Crystal record: TiOs2Sn (Fm-3m)

TiOs2Sn was derived from TiRu2Sn (Fm-3m) by replacing Ru by Os.

How was it computed?
We optimised the atoms and lattice with plane-wave r2SCAN in our DFT code, keeping the symmetry. We then ran RPA@r2SCAN (VASP) on the result. For comparison we relaxed it with the hybrid HSE06 (our DFT code) and PBEsol (our DFT code).

Computing times, on virtual CPUs of a shared AMD EPYC server
Method | k-points | One run
r2SCAN (our DFT code) | 10×10×10 | 20 s on 1 CPU
r2SCAN (VASP) | 10×10×10 | not given
PBEsol (our DFT code) | 10×10×10 | 19 s on 1 CPU
v2-sregTM (VASP) | 10×10×10 | not given
rSCAN (VASP) | 10×10×10 | not given
r2SCAN+SOC (VASP) | 10×10×10 | not given
HSE06 (our DFT code) | 8×8×8 | 31 s on 4 CPUs
HSEsol (our DFT code) | 8×8×8 | 28 s on 4 CPUs
RPA@r2SCAN (VASP) | n/a | not given
One run is the wall time to compute the 4-atom cell from scratch, at fixed geometry with those k-points, plus any analysis of its bands, orbitals and charges, which differs between methods. The RPA's time for a cell covers about twenty starts of its program, on the primitive cell and several k-meshes, which count as one run.

Spin-orbit coupling is left out of the properties listed below, though the crystal holds Os. The RPA's numerical error is about 5 meV per atom in a crystal with a clear gap and 15 in one without, or at times three times that, so it doesn't resolve smaller differences. The density of states is a broadened average over interpolated bands, and can be 20% or more from the value at the Fermi level itself.

Where are the atoms?
data_TiOs2Sn
_symmetry_space_group_name_H-M 'Fm-3m'
_symmetry_Int_Tables_number 225
_cell_length_a 6.289
_cell_length_b 6.289
_cell_length_c 6.289
_cell_angle_alpha 90
_cell_angle_beta 90
_cell_angle_gamma 90
loop_
_atom_site_label
_atom_site_fract_x
_atom_site_fract_y
_atom_site_fract_z
Ti1 0 0 0
Os1 0.25 0.25 0.25
Sn1 0 0 0.5

What does the calculation predict?
Band gap (eV): r2SCAN gives 0.07, HSE06 gives 0.68, PBEsol gives 0.00
Formation energy (eV/atom): r2SCAN gives −0.318, HSE06 gives −0.456, PBEsol gives −0.248, RPA@r2SCAN gives −0.309
Volume per atom (Å³): r2SCAN gives 15.55, HSE06 gives 15.37, PBEsol gives 15.36
Bulk modulus (GPa): HSE06 gives 267, PBEsol gives 255
Density of states at E_F (states/eV per atom): PBEsol gives 0.06
Shear modulus (GPa): HSE06 gives 148, PBEsol gives 125
Debye temperature from elasticity (K): HSE06 gives 421, PBEsol gives 388

The machine-learned potential SevenNet-l3i5 disagrees on the shear modulus, giving 30 GPa.

What is known of its stability?
At 0 K, r2SCAN finds no imaginary vibration at the zone centre.